Relaxed structures: Ga3AlAs2Bi2

One point defect at a time was put into Ga3AlAs2Bi2: Ga-on-Al antisite; Ga vacancy (site 2 of 3); Al-on-Ga antisite (site 2 of 3). The perfect cell has 32 atoms. Its lattice was held, and the atoms relaxed.

A neutral Ga-on-Al antisite in Ga3AlAs2Bi2 (P3m1), 32-atom cell, relaxed in PBE (GPAW):
{"group": "P3m1", "cell": {"a": 8.587, "c": 14.197}, "sites": [["Al", "3d", 0.0007, 0.5004, 0.4877], ["As", "1c", "2/3", "1/3", 0.4392], ["As", "1c", "2/3", "1/3", 0.9379], ["As", "3d", 0.1668, 0.3335, 0.9382], ["As", "3d", 0.1677, 0.3354, 0.4388], ["Bi", "1a", 0, 0, 0.1862], ["Bi", "1a", 0, 0, 0.6862], ["Bi", "3d", 0.5, 0.0001, 0.1856], ["Bi", "3d", 0.5001, 0.0002, 0.6844], ["Ga", "1a", 0, 0, 0.4897], ["Ga", "1a", 0, 0, 0.9896], ["Ga", "1c", "2/3", "1/3", 0.2616], ["Ga", "1c", "2/3", "1/3", 0.761], ["Ga", "3d", 0.1669, 0.3338, 0.2616], ["Ga", "3d", 0.1671, 0.3343, 0.7612], ["Ga", "3d", 0.5, 0.0001, 0.9893]]}

A neutral Ga vacancy (site 2 of 3) in Ga3AlAs2Bi2 (P3m1), 32-atom cell, relaxed in PBE (GPAW):
{"group": "P3m1", "cell": {"a": 8.587, "c": 14.197}, "sites": [["Al", "1a", 0, 0, 0.4932], ["Al", "3d", 0.5004, 0.0007, 0.4868], ["As", "1c", "2/3", "1/3", 0.436], ["As", "1c", "2/3", "1/3", 0.9439], ["As", "3d", 0.1569, 0.3137, 0.946], ["As", "3d", 0.1655, 0.3311, 0.4394], ["Bi", "1a", 0, 0, 0.1528], ["Bi", "1a", 0, 0, 0.6894], ["Bi", "3d", 0.0081, 0.504, 0.1813], ["Bi", "3d", 0.5004, 0.0007, 0.6844], ["Ga", "1c", "2/3", "1/3", 0.2577], ["Ga", "1c", "2/3", "1/3", 0.7693], ["Ga", "3d", 0.0181, 0.5091, 0.9793], ["Ga", "3d", 0.1552, 0.3104, 0.2624], ["Ga", "3d", 0.1697, 0.3394, 0.7738]]}

A neutral Al-on-Ga antisite (site 2 of 3) in Ga3AlAs2Bi2 (P3m1), 32-atom cell, relaxed in PBE (GPAW):
{"group": "P3m1", "cell": {"a": 8.587, "c": 14.197}, "sites": [["Al", "1a", 0, 0, 0.4882], ["Al", "1a", 0, 0, 0.9872], ["Al", "3d", 0.5, 0, 0.4881], ["As", "1c", "2/3", "1/3", 0.4392], ["As", "1c", "2/3", "1/3", 0.9383], ["As", "3d", 0.166, 0.3321, 0.9384], ["As", "3d", 0.1666, 0.3331, 0.4392], ["Bi", "1a", 0, 0, 0.1842], ["Bi", "1a", 0, 0, 0.6848], ["Bi", "3d", 0, 0.5, 0.6849], ["Bi", "3d", 0.0004, 0.5002, 0.1861], ["Ga", "1c", "2/3", "1/3", 0.2614], ["Ga", "1c", "2/3", "1/3", 0.7612], ["Ga", "3d", 0.1661, 0.3322, 0.2616], ["Ga", "3d", 0.1667, 0.3333, 0.7613], ["Ga", "3d", 0.5001, 0.0003, 0.9896]]}
